Relaxed structures: BiScO3

In BiScO3, every Bi atom was replaced by Ga, Y, La or Lu. Each began in the structure of BiScO3, and the atoms and the lattice relaxed within its symmetry.

BiScO3 (I4/mcm), unstable to distortion according to a learned potential, relaxed in PBE:
{"group": "I4/mcm", "cell": {"a": 5.716, "c": 8.148}, "sites": [["Bi", "4b", 0, 0.5, 0.25], ["O", "4a", 0, 0, 0.25], ["O", "8h", 0.1727, 0.3273, 0], ["Sc", "4c", 0, 0, 0]]}

GaScO3 (I4/mcm), unstable to distortion according to a learned potential, relaxed in PBE:
{"group": "I4/mcm", "cell": {"a": 5.724, "c": 7.486}, "sites": [["Ga", "4b", 0, 0.5, 0.25], ["O", "4a", 0, 0, 0.25], ["O", "8h", 0.1511, 0.3489, 0], ["Sc", "4c", 0, 0, 0]]}

GaScO3 (I4/mcm), unstable to distortion according to a learned potential, relaxed in r2SCAN:
{"group": "I4/mcm", "cell": {"a": 5.652, "c": 7.416}, "sites": [["Ga", "4b", 0, 0.5, 0.25], ["O", "4a", 0, 0, 0.25], ["O", "8h", 0.1501, 0.3499, 0], ["Sc", "4c", 0, 0, 0]]}

YScO3 (I4/mcm), unstable to distortion according to a learned potential, relaxed in PBE:
{"group": "I4/mcm", "cell": {"a": 5.626, "c": 7.942}, "sites": [["O", "4a", 0, 0, 0.25], ["O", "8h", 0.1639, 0.3361, 0], ["Sc", "4c", 0, 0, 0], ["Y", "4b", 0, 0.5, 0.25]]}

YScO3 (I4/mcm), unstable to distortion according to a learned potential, relaxed in r2SCAN:
{"group": "I4/mcm", "cell": {"a": 5.58, "c": 7.918}, "sites": [["O", "4a", 0, 0, 0.25], ["O", "8h", 0.1644, 0.3356, 0], ["Sc", "4c", 0, 0, 0], ["Y", "4b", 0, 0.5, 0.25]]}

LaScO3 (I4/mcm), unstable to distortion according to a learned potential, relaxed in r2SCAN:
{"group": "I4/mcm", "cell": {"a": 5.692, "c": 8.141}, "sites": [["La", "4b", 0, 0.5, 0.25], ["O", "4a", 0, 0, 0.25], ["O", "8h", 0.1774, 0.3226, 0], ["Sc", "4c", 0, 0, 0]]}

LuScO3 (I4/mcm), unstable to distortion according to a learned potential, relaxed in PBE:
{"group": "I4/mcm", "cell": {"a": 5.605, "c": 7.879}, "sites": [["Lu", "4b", 0, 0.5, 0.25], ["O", "4a", 0, 0, 0.25], ["O", "8h", 0.1612, 0.3388, 0], ["Sc", "4c", 0, 0, 0]]}

LuScO3 (I4/mcm), unstable to distortion according to a learned potential, relaxed in r2SCAN:
{"group": "I4/mcm", "cell": {"a": 5.551, "c": 7.842}, "sites": [["Lu", "4b", 0, 0.5, 0.25], ["O", "4a", 0, 0, 0.25], ["O", "8h", 0.1611, 0.3389, 0], ["Sc", "4c", 0, 0, 0]]}

LuScO3 (I4/mcm), held on the lattice of BiScO3, relaxed in PBE:
{"group": "I4/mcm", "cell": {"a": 5.716, "c": 8.148}, "sites": [["Lu", "4b", 0, 0.5, 0.25], ["O", "4a", 0, 0, 0.25], ["O", "8h", 0.1609, 0.3391, 0], ["Sc", "4c", 0, 0, 0]]}

LuScO3 (I4/mcm), held on the lattice of BiScO3, relaxed in r2SCAN:
{"group": "I4/mcm", "cell": {"a": 5.664, "c": 8.099}, "sites": [["Lu", "4b", 0, 0.5, 0.25], ["O", "4a", 0, 0, 0.25], ["O", "8h", 0.1609, 0.3391, 0], ["Sc", "4c", 0, 0, 0]]}
